Computed properties of Ba2InRh3O8 (R3m)

Ba2InRh3O8 was built from Sr2InRh3O8 (R3m) by replacing Sr by Ba.

HSE06: hybrid DFT (our DFT code), gave the structure
r2SCAN: meta-GGA DFT (our DFT code), relaxed for itself
SevenNet-l3i5: machine-learned potential, relaxed for itself

Computing times, on virtual CPUs of a shared AMD EPYC server
Method | k-points | One run
HSE06 (our DFT code) | 5×5×5 | 77 s on 4 CPUs
r2SCAN (our DFT code) | 5×5×5 | 83 s on 1 CPU
mBEEF (VASP) | 5×5×5 | not given
MS2 (GPAW) | 5×5×5 | not given
PBE0-1/3 (our DFT code) | 3×3×3 | 95 s on 1 CPU
SevenNet-l3i5 | n/a | under 1 s on 1 CPU
PBEsol+DMFT (w2dynamics) | 6×6×6 | not given
One run is the wall time to compute the 14-atom cell from scratch, at fixed geometry with those k-points, plus any analysis of its bands, orbitals and charges, which differs between methods. Semilocal runs correct the energies, forces and stresses of PBE0-1/3 (our DFT code) for a coarse k-mesh, and a single run's time leaves them out. DMFT's k-points and times are for primitive cells, which can have fewer atoms, and one run covers its bands and all the iterations of its loop.

A machine-learned potential finds that this structure, once disturbed, distorts and gains at least 26 meV per atom.

Property | Method and value
Band gap (eV) | HSE06 gives 2.98, r2SCAN gives 1.66
Formation energy (eV/atom) | HSE06 gives −1.564, r2SCAN gives −1.634, SevenNet-l3i5 gives −1.382
Volume per atom (Å³) | HSE06 gives 14.99, r2SCAN gives 15.19, SevenNet-l3i5 gives 15.74
Harmonic-mean electron mass (m_e) | r2SCAN gives 1.984

In HSE06 the gap is indirect. PBE0-1/3 typically makes a semiconductor's gap 1.1 eV too wide. The hybrid PBE0-1/3 in our DFT code disagrees on the band gap, giving 4.57 eV. Dynamical mean-field theory (PBEsol+DMFT in w2dynamics; U = 4.5 eV and J = 0.67 eV on Rh d; a static U of 8 eV on O p) describes the paramagnet at 600 K. Such results depend on U and J, and a gap is typically 0.6 eV off. The paramagnet is an insulator, whose states are 78% Rh d just below the gap and 68% just above. It has a gap of about 2.2 eV and no large unscreened d moment.

At 0 K, HSE06 finds no imaginary vibration at the zone centre, though SevenNet-l3i5 finds almost no stiffness against one strain.

The crystal is trigonal (R3m). Its primitive cell in POSCAR format:
Ba2InRh3O8
1.0
3.156 1.8221 6.0839
-3.156 1.8221 6.0839
0 -3.6442 6.0839
O Ba Rh In
8 2 3 1
Direct
0.7902 0.7902 0.7902
0.2243 0.2243 0.2243
0.7292 0.2254 0.7292
0.2254 0.7292 0.7292
0.7292 0.7292 0.2254
0.2665 0.8029 0.2665
0.8029 0.2665 0.2665
0.2665 0.2665 0.8029
0.0009 0.0009 0.0009
0.6599 0.6599 0.6599
0.0083 0.5014 0.0083
0.5014 0.0083 0.0083
0.0083 0.0083 0.5014
0.4864 0.4864 0.4864